Relaxed structures: TaMoSe2Te2

One point defect at a time was put into TaMoSe2Te2: Mo vacancy (next to 3 Se and 3 Te); Mo vacancy (next to 6 Te). The perfect cell has 36 atoms. Its lattice was held, and the atoms relaxed.

A neutral Mo vacancy (next to 3 Se and 3 Te) in TaMoSe2Te2 (P3m1), 36-atom cell, spin-polarized, relaxed in rVV10:
{"group": "P31m", "cell": {"a": 6.141, "c": 27.204}, "sites": [["Mo", "1a", 0, 0, 0.1204], ["Mo", "2b", "1/3", "2/3", 0.1204], ["Mo", "2b", "1/3", "2/3", 0.6452], ["Se", "1a", 0, 0, 0.3087], ["Se", "1a", 0, 0, 0.8088], ["Se", "1a", 0, 0, 0.932], ["Se", "2b", "1/3", "2/3", 0.3083], ["Se", "2b", "1/3", "2/3", 0.8087], ["Se", "2b", "1/3", "2/3", 0.9319], ["Se", "3c", 0, 0.3338, 0.6964], ["Ta", "3c", 0, 0.3334, 0.8704], ["Ta", "3c", 0, 0.3339, 0.3686], ["Te", "1a", 0, 0, 0.4403], ["Te", "2b", "1/3", "2/3", 0.4402], ["Te", "3c", 0, 0.3333, 0.1882], ["Te", "3c", 0, 0.3333, 0.0525], ["Te", "3c", 0, 0.3436, 0.5715]]}

A neutral Mo vacancy (next to 6 Te) in TaMoSe2Te2 (P3m1), 36-atom cell, spin-polarized, relaxed in rVV10:
{"group": "P31m", "cell": {"a": 6.141, "c": 27.204}, "sites": [["Mo", "1a", 0, 0, 0.6373], ["Mo", "2b", "1/3", "2/3", 0.1214], ["Mo", "2b", "1/3", "2/3", 0.6373], ["Se", "1a", 0, 0, 0.3088], ["Se", "1a", 0, 0, 0.8106], ["Se", "1a", 0, 0, 0.9336], ["Se", "2b", "1/3", "2/3", 0.3081], ["Se", "2b", "1/3", "2/3", 0.8106], ["Se", "2b", "1/3", "2/3", 0.934], ["Se", "3c", 0, 0.3334, 0.6961], ["Ta", "3c", 0, 0.3336, 0.8723], ["Ta", "3c", 0, 0.3344, 0.3685], ["Te", "1a", 0, 0, 0.4398], ["Te", "2b", "1/3", "2/3", 0.4401], ["Te", "3c", 0, 0.3208, 0.0542], ["Te", "3c", 0, 0.3212, 0.1888], ["Te", "3c", 0, 0.3333, 0.5688]]}
